Computed properties of K4Pd2TeSe3 (Cm)

K4Pd2TeSe3 was modelled from K2PdSe2 (Immm) by replacing 25% of the Se by Te in an ordered pattern.

We optimised the atoms and lattice with plane-wave r2SCAN in our DFT code, keeping the symmetry. We then ran the hybrid HSE06 (our DFT code) and WC (Quantum ESPRESSO) on the result. For comparison we relaxed it with PBEsol (our DFT code).

Computing times, on virtual CPUs of a shared AMD EPYC server
Method | k-points | One run
r2SCAN (our DFT code) | 4×4×4 | 1.7 min on 1 CPU
PBEsol (our DFT code) | 4×4×4 | 81 s on 1 CPU
WC (Quantum ESPRESSO) | 4×4×4 | not given
HSE06 (our DFT code) | 3×3×2 | 1.6 min on 1 CPU
One run is the wall time to compute the 10-atom cell from scratch, at fixed geometry with those k-points, plus any analysis of its bands, orbitals and charges, which differs between methods.

Spin-orbit coupling is left out of the properties listed below, though the crystal holds Te.

The crystal is monoclinic, Cm (No. 8), with a = 8.492 Å, b = 9.852 Å, c = 7.664 Å, β = 117.0°. Its sites are K 4b (0.005, 0.306, 0.995), 4b (0.009, 0.298, 0.510); Te 2a (0.224, 0, 0.114); Se 2a (0.211, 0, 0.606), 2a (0.770, 0, 0.386), 2a (0.782, 0, 0.890); Pd 2a (0.991, 0, 0.251), 2a (0.993, 0, 0.742).

Property | Method and value
Band gap (eV) | r2SCAN gives 0.97, HSE06 gives 1.42, PBEsol gives 0.73, WC gives 0.67
Volume per atom (Å³) | r2SCAN gives 28.56, PBEsol gives 27.78
Bulk modulus (GPa) | PBEsol gives 28
Harmonic-mean hole mass (m_e) | r2SCAN gives 1.79
Shear modulus (GPa) | PBEsol gives 13
Debye temperature from elasticity (K) | PBEsol gives 192

In r2SCAN the gap is indirect; the valence edge is mainly Se p, Pd d and Te p; the conduction edge is mainly Pd d and Se p.

At 0 K, r2SCAN finds no imaginary vibration at the zone centre. Its r2SCAN energy of mixing from K2PdSe2 and K2PdTe2 in the Immm structure is +11 meV/atom.